Relaxed structures: Ag3In3Bi2

Biaxial strain was applied to Ag3In3Bi2 in the (001) plane. Positive strain is tensile. Indices refer to the conventional cell of the ordered crystal (Pm). The atoms and the rest of the lattice relaxed, so that the only stress is the imposed one.

Ag3In3Bi2 (Pm), unstable to distortion according to a learned potential, relaxed in r2SCAN (VASP):
{"group": "Pm", "cell": {"a": 5.668, "b": 4.553, "c": 7.908, "beta": 103.11}, "sites": [["Ag", "1a", 0.123, 0, 0.7934], ["Ag", "1b", 0.2623, 0.5, 0.0192], ["Ag", "1b", 0.8147, 0.5, 0.7298], ["Bi", "1a", 0.6469, 0, 0.9332], ["Bi", "1b", 0.2838, 0.5, 0.5996], ["In", "1a", 0.2536, 0, 0.2433], ["In", "1a", 0.762, 0, 0.4673], ["In", "1b", 0.8538, 0.5, 0.2142]]}

Ag3In3Bi2 (Pm), unstable to distortion according to a learned potential, relaxed in PBEsol (VASP):
{"group": "Pm", "cell": {"a": 5.572, "b": 4.546, "c": 7.694, "beta": 102.42}, "sites": [["Ag", "1a", 0.1334, 0, 0.7942], ["Ag", "1b", 0.2707, 0.5, 0.0186], ["Ag", "1b", 0.829, 0.5, 0.7326], ["Bi", "1a", 0.6546, 0, 0.9306], ["Bi", "1b", 0.2945, 0.5, 0.5898], ["In", "1a", 0.2397, 0, 0.238], ["In", "1a", 0.7519, 0, 0.4768], ["In", "1b", 0.8261, 0.5, 0.2194]]}

Ag3In3Bi2 (Pm), -2% biaxial strain in the (001) plane, relaxed in r2SCAN (VASP):
{"group": "Pm", "cell": {"a": 5.553, "b": 4.462, "c": 8.18, "beta": 102.97}, "sites": [["Ag", "1a", 0.1304, 0, 0.7922], ["Ag", "1b", 0.2607, 0.5, 0.0213], ["Ag", "1b", 0.811, 0.5, 0.73], ["Bi", "1a", 0.6564, 0, 0.9344], ["Bi", "1b", 0.2759, 0.5, 0.591], ["In", "1a", 0.2557, 0, 0.2447], ["In", "1a", 0.7691, 0, 0.472], ["In", "1b", 0.8407, 0.5, 0.2145]]}

Ag3In3Bi2 (Pm), -2% biaxial strain in the (001) plane, relaxed in PBEsol (VASP):
{"group": "Pm", "cell": {"a": 5.46, "b": 4.455, "c": 7.971, "beta": 102.32}, "sites": [["Ag", "1a", 0.1422, 0, 0.7894], ["Ag", "1b", 0.269, 0.5, 0.0157], ["Ag", "1b", 0.8258, 0.5, 0.7342], ["Bi", "1a", 0.6672, 0, 0.9354], ["Bi", "1b", 0.2883, 0.5, 0.5819], ["In", "1a", 0.2412, 0, 0.2348], ["In", "1a", 0.7511, 0, 0.4839], ["In", "1b", 0.8152, 0.5, 0.2248]]}

Ag3In3Bi2 (Pm), -1% biaxial strain in the (001) plane, relaxed in r2SCAN (VASP):
{"group": "Pm", "cell": {"a": 5.61, "b": 4.508, "c": 8.04, "beta": 102.98}, "sites": [["Ag", "1a", 0.1263, 0, 0.7925], ["Ag", "1b", 0.2618, 0.5, 0.0199], ["Ag", "1b", 0.8128, 0.5, 0.7303], ["Bi", "1a", 0.651, 0, 0.9339], ["Bi", "1b", 0.28, 0.5, 0.5955], ["In", "1a", 0.255, 0, 0.2438], ["In", "1a", 0.7655, 0, 0.4697], ["In", "1b", 0.8477, 0.5, 0.2145]]}

Ag3In3Bi2 (Pm), -1% biaxial strain in the (001) plane, relaxed in PBEsol (VASP):
{"group": "Pm", "cell": {"a": 5.516, "b": 4.501, "c": 7.835, "beta": 102.4}, "sites": [["Ag", "1a", 0.1376, 0, 0.7916], ["Ag", "1b", 0.2704, 0.5, 0.0169], ["Ag", "1b", 0.8274, 0.5, 0.7337], ["Bi", "1a", 0.6608, 0, 0.933], ["Bi", "1b", 0.2913, 0.5, 0.5863], ["In", "1a", 0.2402, 0, 0.2358], ["In", "1a", 0.7512, 0, 0.4804], ["In", "1b", 0.8211, 0.5, 0.2223]]}

Ag3In3Bi2 (Pm), +1% biaxial strain in the (001) plane, relaxed in r2SCAN (VASP):
{"group": "Pm", "cell": {"a": 5.718, "b": 4.599, "c": 7.786, "beta": 103.2}, "sites": [["Ag", "1a", 0.12, 0, 0.7952], ["Ag", "1b", 0.261, 0.5, 0.0198], ["Ag", "1b", 0.8168, 0.5, 0.7287], ["Bi", "1a", 0.6427, 0, 0.9312], ["Bi", "1b", 0.2873, 0.5, 0.6037], ["In", "1a", 0.2528, 0, 0.2448], ["In", "1a", 0.7616, 0, 0.4639], ["In", "1b", 0.8578, 0.5, 0.2127]]}

Ag3In3Bi2 (Pm), +1% biaxial strain in the (001) plane, relaxed in PBEsol (VASP):
{"group": "Pm", "cell": {"a": 5.63, "b": 4.592, "c": 7.406, "beta": 99.46}, "sites": [["Ag", "1a", 0.1245, 0, 0.7981], ["Ag", "1b", 0.2564, 0.5, 0.0229], ["Ag", "1b", 0.836, 0.5, 0.7279], ["Bi", "1a", 0.6327, 0, 0.9253], ["Bi", "1b", 0.3155, 0.5, 0.5924], ["In", "1a", 0.2457, 0, 0.2534], ["In", "1a", 0.7637, 0, 0.4708], ["In", "1b", 0.8255, 0.5, 0.2091]]}

Ag3In3Bi2 (Pm), +2% biaxial strain in the (001) plane, relaxed in r2SCAN (VASP) (doubtful):
{"group": "Pm", "cell": {"a": 5.783, "b": 4.644, "c": 7.445, "beta": 99.21}, "sites": [["Ag", "1a", 0.1166, 0, 0.7977], ["Ag", "1b", 0.2504, 0.5, 0.0224], ["Ag", "1b", 0.8336, 0.5, 0.7214], ["Bi", "1a", 0.6232, 0, 0.9275], ["Bi", "1b", 0.3192, 0.5, 0.6011], ["In", "1a", 0.2511, 0, 0.262], ["In", "1a", 0.7634, 0, 0.4629], ["In", "1b", 0.8424, 0.5, 0.2051]]}

Ag3In3Bi2 (Pm), +2% biaxial strain in the (001) plane, relaxed in PBEsol (VASP):
{"group": "Pm", "cell": {"a": 5.687, "b": 4.637, "c": 7.272, "beta": 99.14}, "sites": [["Ag", "1a", 0.1214, 0, 0.8014], ["Ag", "1b", 0.2561, 0.5, 0.0242], ["Ag", "1b", 0.8395, 0.5, 0.7264], ["Bi", "1a", 0.6277, 0, 0.9236], ["Bi", "1b", 0.3205, 0.5, 0.5932], ["In", "1a", 0.2453, 0, 0.2557], ["In", "1a", 0.7631, 0, 0.4693], ["In", "1b", 0.8264, 0.5, 0.2062]]}

Ag3In3Bi2 (Pm), +2% biaxial strain in the (001) plane, other dimensions held, relaxed in r2SCAN (VASP):
{"group": "Pm", "cell": {"a": 5.78, "b": 4.644, "c": 7.916, "beta": 103.36}, "sites": [["Ag", "1a", 0.1131, 0, 0.7939], ["Ag", "1b", 0.255, 0.5, 0.0143], ["Ag", "1b", 0.8098, 0.5, 0.7324], ["Bi", "1a", 0.6392, 0, 0.9336], ["Bi", "1b", 0.2806, 0.5, 0.6123], ["In", "1a", 0.2618, 0, 0.2386], ["In", "1a", 0.7665, 0, 0.4617], ["In", "1b", 0.8738, 0.5, 0.2132]]}

Ag3In3Bi2 (Pm), +2% biaxial strain in the (001) plane, other dimensions held, relaxed in PBEsol (VASP):
{"group": "Pm", "cell": {"a": 5.683, "b": 4.637, "c": 7.701, "beta": 102.66}, "sites": [["Ag", "1a", 0.1259, 0, 0.7973], ["Ag", "1b", 0.2653, 0.5, 0.017], ["Ag", "1b", 0.8265, 0.5, 0.7332], ["Bi", "1a", 0.6464, 0, 0.9272], ["Bi", "1b", 0.2931, 0.5, 0.5999], ["In", "1a", 0.2464, 0, 0.2374], ["In", "1a", 0.7561, 0, 0.4735], ["In", "1b", 0.8405, 0.5, 0.2144]]}
